Relaxed structures: Ti3C2Si

In Ti3C2Si, one Si atom in 8 was replaced by Ga, Sn or Sb. All runs used one cell of 48 atoms, in which the atoms and the lattice relaxed.

Ti3C2Si (P63/mmc), relaxed in r2SCAN+SOC:
{"group": "P6_3/mmc", "cell": {"a": 3.067, "c": 17.685}, "sites": [["C", "4f", "1/3", "2/3", 0.5725], ["Si", "2b", 0, 0, 0.25], ["Ti", "2a", 0, 0, 0], ["Ti", "4f", "1/3", "2/3", 0.135]]}

Ga substituting for Si in Ti3C2Si (P63/mmc), 1 in 8, relaxed in r2SCAN:
{"group": "P-6m2", "cell": {"a": 6.14, "c": 17.735}, "sites": [["C", "2h", "1/3", "2/3", 0.1791], ["C", "2i", "2/3", "1/3", 0.3231], ["C", "6n", 0.1666, 0.3332, 0.3231], ["C", "6n", 0.3345, 0.1673, 0.1781], ["Ga", "1a", 0, 0, 0], ["Si", "1b", 0, 0, 0.5], ["Si", "3j", 0.0138, 0.5069, 0], ["Si", "3k", 0.0005, 0.5002, 0.5], ["Ti", "2g", 0, 0, 0.2509], ["Ti", "2h", "1/3", "2/3", 0.3853], ["Ti", "2i", "2/3", "1/3", 0.1147], ["Ti", "6n", 0.1674, 0.3348, 0.1173], ["Ti", "6n", 0.3334, 0.1667, 0.3854], ["Ti", "6n", 0.5004, 0.0007, 0.251]]}

Ga substituting for Si in Ti3C2Si (P63/mmc), 1 in 8, relaxed in PBEsol:
{"group": "P-6m2", "cell": {"a": 6.091, "c": 17.629}, "sites": [["C", "2h", "1/3", "2/3", 0.1793], ["C", "2i", "2/3", "1/3", 0.3228], ["C", "6n", 0.1666, 0.3332, 0.3227], ["C", "6n", 0.3343, 0.1672, 0.1785], ["Ga", "1a", 0, 0, 0], ["Si", "1b", 0, 0, 0.5], ["Si", "3j", 0.0106, 0.5053, 0], ["Si", "3k", 0.0004, 0.5002, 0.5], ["Ti", "2g", 0, 0, 0.2509], ["Ti", "2h", "1/3", "2/3", 0.3851], ["Ti", "2i", "2/3", "1/3", 0.1151], ["Ti", "6n", 0.1674, 0.3348, 0.1174], ["Ti", "6n", 0.3334, 0.1667, 0.3852], ["Ti", "6n", 0.5003, 0.0007, 0.251]]}

Sn substituting for Si in Ti3C2Si (P63/mmc), 1 in 8, relaxed in r2SCAN:
{"group": "P-6m2", "cell": {"a": 6.151, "c": 17.822}, "sites": [["C", "2h", "1/3", "2/3", 0.1819], ["C", "2i", "2/3", "1/3", 0.3243], ["C", "6n", 0.1665, 0.3331, 0.3241], ["C", "6n", 0.3349, 0.1674, 0.1798], ["Si", "1b", 0, 0, 0.5], ["Si", "3j", 0.0164, 0.5082, 0], ["Si", "3k", 0.0012, 0.5006, 0.5], ["Sn", "1a", 0, 0, 0], ["Ti", "2g", 0, 0, 0.2522], ["Ti", "2h", "1/3", "2/3", 0.3858], ["Ti", "2i", "2/3", "1/3", 0.1159], ["Ti", "6n", 0.1691, 0.3382, 0.1201], ["Ti", "6n", 0.3332, 0.1666, 0.3861], ["Ti", "6n", 0.5007, 0.0015, 0.2525]]}

Sn substituting for Si in Ti3C2Si (P63/mmc), 1 in 8, relaxed in PBEsol:
{"group": "P-6m2", "cell": {"a": 6.102, "c": 17.714}, "sites": [["C", "2h", "1/3", "2/3", 0.1821], ["C", "2i", "2/3", "1/3", 0.324], ["C", "6n", 0.1666, 0.3331, 0.3238], ["C", "6n", 0.3347, 0.1674, 0.1802], ["Si", "1b", 0, 0, 0.5], ["Si", "3j", 0.0127, 0.5063, 0], ["Si", "3k", 0.001, 0.5005, 0.5], ["Sn", "1a", 0, 0, 0], ["Ti", "2g", 0, 0, 0.2521], ["Ti", "2h", "1/3", "2/3", 0.3857], ["Ti", "2i", "2/3", "1/3", 0.1162], ["Ti", "6n", 0.1691, 0.3381, 0.1201], ["Ti", "6n", 0.3332, 0.1666, 0.3859], ["Ti", "6n", 0.5007, 0.0014, 0.2525]]}

Sb substituting for Si in Ti3C2Si (P63/mmc), 1 in 8, relaxed in r2SCAN:
{"group": "P-6m2", "cell": {"a": 6.153, "c": 17.794}, "sites": [["C", "2h", "1/3", "2/3", 0.1812], ["C", "2i", "2/3", "1/3", 0.324], ["C", "6n", 0.1666, 0.3332, 0.3239], ["C", "6n", 0.3342, 0.1671, 0.1796], ["Sb", "1a", 0, 0, 0], ["Si", "1b", 0, 0, 0.5], ["Si", "3j", 0.0087, 0.5043, 0], ["Si", "3k", 0.0007, 0.5003, 0.5], ["Ti", "2g", 0, 0, 0.2518], ["Ti", "2h", "1/3", "2/3", 0.3857], ["Ti", "2i", "2/3", "1/3", 0.1159], ["Ti", "6n", 0.169, 0.3381, 0.1192], ["Ti", "6n", 0.3332, 0.1666, 0.3858], ["Ti", "6n", 0.5007, 0.0014, 0.252]]}

Sb substituting for Si in Ti3C2Si (P63/mmc), 1 in 8, relaxed in PBEsol:
{"group": "P-6m2", "cell": {"a": 6.103, "c": 17.688}, "sites": [["C", "2h", "1/3", "2/3", 0.1815], ["C", "2i", "2/3", "1/3", 0.3236], ["C", "6n", 0.1666, 0.3332, 0.3235], ["C", "6n", 0.3342, 0.1671, 0.1799], ["Sb", "1a", 0, 0, 0], ["Si", "1b", 0, 0, 0.5], ["Si", "3j", 0.0064, 0.5032, 0], ["Si", "3k", 0.0005, 0.5002, 0.5], ["Ti", "2g", 0, 0, 0.2517], ["Ti", "2h", "1/3", "2/3", 0.3855], ["Ti", "2i", "2/3", "1/3", 0.1161], ["Ti", "6n", 0.1689, 0.3379, 0.1191], ["Ti", "6n", 0.3332, 0.1666, 0.3857], ["Ti", "6n", 0.5006, 0.0013, 0.252]]}

Sb substituting for Si in Ti3C2Si (P63/mmc), 1 in 8, relaxed in r2SCAN+SOC:
{"group": "P-6m2", "cell": {"a": 6.153, "c": 17.793}, "sites": [["C", "2h", "1/3", "2/3", 0.1812], ["C", "2i", "2/3", "1/3", 0.324], ["C", "6n", 0.1666, 0.3332, 0.3239], ["C", "6n", 0.3342, 0.1671, 0.1796], ["Sb", "1a", 0, 0, 0], ["Si", "1b", 0, 0, 0.5], ["Si", "3j", 0.0088, 0.5044, 0], ["Si", "3k", 0.0007, 0.5004, 0.5], ["Ti", "2g", 0, 0, 0.2518], ["Ti", "2h", "1/3", "2/3", 0.3857], ["Ti", "2i", "2/3", "1/3", 0.1159], ["Ti", "6n", 0.169, 0.338, 0.1192], ["Ti", "6n", 0.3332, 0.1666, 0.3858], ["Ti", "6n", 0.5007, 0.0014, 0.252]]}
